Relaxed structures: NbRu2Al

The amount of Sb in NbRu2Al was varied, by putting it in place of one Ru atom in cells of 32, 16 and 8 atoms. In each cell the atoms and the lattice relaxed.

Sb substituting for Ru in NbRu2Al (Fm-3m), 6.25% Sb, relaxed in r2SCAN (VASP):
{"group": "F-43m", "cell": {"a": 12.396}, "sites": [["Al", "16e", 0.1242, 0.1242, 0.3758], ["Al", "16e", 0.1311, 0.1311, 0.8689], ["Nb", "16e", 0.1236, 0.1236, 0.6236], ["Nb", "16e", 0.128, 0.128, 0.128], ["Ru", "4b", 0, 0, 0.5], ["Ru", "4c", 0.25, 0.25, 0.25], ["Ru", "4d", 0.25, 0.25, 0.75], ["Ru", "24f", 0, 0, 0.2498], ["Ru", "24g", 0.0002, 0.25, 0.75], ["Sb", "4a", 0, 0, 0]]}

Sb substituting for Ru in NbRu2Al (Fm-3m), 6.25% Sb, relaxed in PBEsol (Quantum ESPRESSO):
{"group": "F-43m", "cell": {"a": 12.331}, "sites": [["Al", "16e", 0.1242, 0.1242, 0.3758], ["Al", "16e", 0.1311, 0.1311, 0.8689], ["Nb", "16e", 0.1236, 0.1236, 0.6236], ["Nb", "16e", 0.1283, 0.1283, 0.1283], ["Ru", "4b", 0, 0, 0.5], ["Ru", "4c", 0.25, 0.25, 0.25], ["Ru", "4d", 0.25, 0.25, 0.75], ["Ru", "24f", 0, 0, 0.2495], ["Ru", "24g", 0.0001, 0.25, 0.75], ["Sb", "4a", 0, 0, 0]]}

Sb substituting for Ru in NbRu2Al (Fm-3m), 6.25% Sb, relaxed in SG4 (VASP):
{"group": "F-43m", "cell": {"a": 12.33}, "sites": [["Al", "16e", 0.1242, 0.1242, 0.3758], ["Al", "16e", 0.1311, 0.1311, 0.8689], ["Nb", "16e", 0.1236, 0.1236, 0.6236], ["Nb", "16e", 0.1282, 0.1282, 0.1282], ["Ru", "4b", 0, 0, 0.5], ["Ru", "4c", 0.25, 0.25, 0.25], ["Ru", "4d", 0.25, 0.25, 0.75], ["Ru", "24f", 0, 0, 0.2494], ["Ru", "24g", 0.0001, 0.25, 0.75], ["Sb", "4a", 0, 0, 0]]}

Sb substituting for Ru in NbRu2Al (Fm-3m), 12.5% Sb, relaxed in r2SCAN (VASP):
{"group": "P-43m", "cell": {"a": 6.24}, "sites": [["Al", "4e", 0.2395, 0.2395, 0.2395], ["Nb", "4e", 0.2463, 0.2463, 0.7537], ["Ru", "1a", 0, 0, 0], ["Ru", "3c", 0, 0.5, 0.5], ["Ru", "3d", 0, 0, 0.5], ["Sb", "1b", 0.5, 0.5, 0.5]]}

Sb substituting for Ru in NbRu2Al (Fm-3m), 12.5% Sb, relaxed in PBEsol (Quantum ESPRESSO):
{"group": "P-43m", "cell": {"a": 6.208}, "sites": [["Al", "4e", 0.2396, 0.2396, 0.2396], ["Nb", "4e", 0.2455, 0.2455, 0.7545], ["Ru", "1a", 0, 0, 0], ["Ru", "3c", 0, 0.5, 0.5], ["Ru", "3d", 0, 0, 0.5], ["Sb", "1b", 0.5, 0.5, 0.5]]}

Sb substituting for Ru in NbRu2Al (Fm-3m), 12.5% Sb, relaxed in SG4 (VASP):
{"group": "P-43m", "cell": {"a": 6.207}, "sites": [["Al", "4e", 0.2397, 0.2397, 0.2397], ["Nb", "4e", 0.2457, 0.2457, 0.7543], ["Ru", "1a", 0, 0, 0], ["Ru", "3c", 0, 0.5, 0.5], ["Ru", "3d", 0, 0, 0.5], ["Sb", "1b", 0.5, 0.5, 0.5]]}

Sb substituting for Ru in NbRu2Al (Fm-3m), 25% Sb, relaxed in r2SCAN (VASP):
8
Lattice="2.984 0 2.984 2.8933 0 -2.8933 0 7.6407 0" pbc="T T T"
Ru 1.47 2.468 -1.46
Ru 1.47 5.698 -1.46
Nb 2.962 3.961 0.032
Al 0.023 4.081 -0.014
Al 2.962 7.157 0.032
Nb 0.023 7.382 -0.014
Sb 1.515 1.719 1.478
Ru 1.515 5.624 1.478

Sb substituting for Ru in NbRu2Al (Fm-3m), 25% Sb, relaxed in PBEsol (Quantum ESPRESSO):
8
Lattice="2.9589 0 2.9589 2.8725 0 -2.8725 0 7.5832 0" pbc="T T T"
Ru 1.459 2.402 -1.45
Ru 1.459 5.65 -1.45
Nb 2.939 3.928 0.03
Al 0.023 4.03 -0.014
Al 2.939 7.147 0.03
Nb 0.023 7.331 -0.014
Sb 1.502 1.733 1.466
Ru 1.502 5.581 1.466

Sb substituting for Ru in NbRu2Al (Fm-3m), 25% Sb, relaxed in SG4 (VASP):
8
Lattice="2.9557 0 2.9557 2.8695 0 -2.8695 0 7.566 0" pbc="T T T"
Ru 1.458 2.369 -1.448
Ru 1.458 5.63 -1.448
Nb 2.935 3.919 0.029
Al 0.023 4.015 -0.014
Al 2.935 7.146 0.029
Nb 0.023 7.324 -0.014
Sb 1.501 1.743 1.464
Ru 1.501 5.572 1.464
